Relaxed structures: TiNb

Films of TiNb with (001) faces were cut to different thicknesses. Each has the bulk's composition, and bare surfaces. The in-plane lattice was held at the bulk's, and all atoms relaxed.

The (001) surface of TiNb (P4/nmm), 6.4 Å film, relaxed in r2SCAN (VASP):
4
Lattice="3.285 0 0 0 3.285 0 0 0 17.7417" pbc="T T F"
Ti 1.643 0 6.554
Nb 0 1.643 8.067
Nb 1.643 0 9.675
Ti 0 1.643 11.188

The (001) surface of TiNb (P4/nmm), 6.4 Å film, relaxed in PBEsol (VASP):
4
Lattice="3.2488 0 0 0 3.2488 0 0 0 17.7417" pbc="T T F"
Ti 1.624 0 6.572
Nb 0 1.624 8.073
Nb 1.624 0 9.669
Ti 0 1.624 11.17

The (001) surface of TiNb (P4/nmm), 12.9 Å film, relaxed in r2SCAN (VASP):
8
Lattice="3.285 0 0 0 3.285 0 0 0 24.1802" pbc="T T F"
Ti 1.643 0 6.491
Nb 0 1.643 7.998
Nb 1.643 0 9.596
Ti 0 1.643 11.197
Ti 1.643 0 12.983
Nb 0 1.643 14.584
Nb 1.643 0 16.182
Ti 0 1.643 17.689

The (001) surface of TiNb (P4/nmm), 12.9 Å film, relaxed in PBEsol (VASP):
8
Lattice="3.2488 0 0 0 3.2488 0 0 0 24.1802" pbc="T T F"
Ti 1.624 0 6.555
Nb 0 1.624 8.047
Nb 1.624 0 9.636
Ti 0 1.624 11.223
Ti 1.624 0 12.957
Nb 0 1.624 14.544
Nb 1.624 0 16.133
Ti 0 1.624 17.625

The (001) surface of TiNb (P4/nmm), 19.3 Å film, relaxed in r2SCAN (VASP):
12
Lattice="3.285 0 0 0 3.285 0 0 0 30.6186" pbc="T T F"
Ti 1.643 0 6.45
Nb 0 1.643 7.953
Nb 1.643 0 9.549
Ti 0 1.643 11.158
Ti 1.643 0 12.916
Nb 0 1.643 14.525
Nb 1.643 0 16.093
Ti 0 1.643 17.702
Ti 1.643 0 19.461
Nb 0 1.643 21.07
Nb 1.643 0 22.666
Ti 0 1.643 24.169

The (001) surface of TiNb (P4/nmm), 19.3 Å film, relaxed in PBEsol (VASP):
12
Lattice="3.2488 0 0 0 3.2488 0 0 0 30.6186" pbc="T T F"
Ti 1.624 0 6.554
Nb 0 1.624 8.046
Nb 1.624 0 9.636
Ti 0 1.624 11.224
Ti 1.624 0 12.936
Nb 0 1.624 14.526
Nb 1.624 0 16.093
Ti 0 1.624 17.682
Ti 1.624 0 19.394
Nb 0 1.624 20.982
Nb 1.624 0 22.573
Ti 0 1.624 24.064
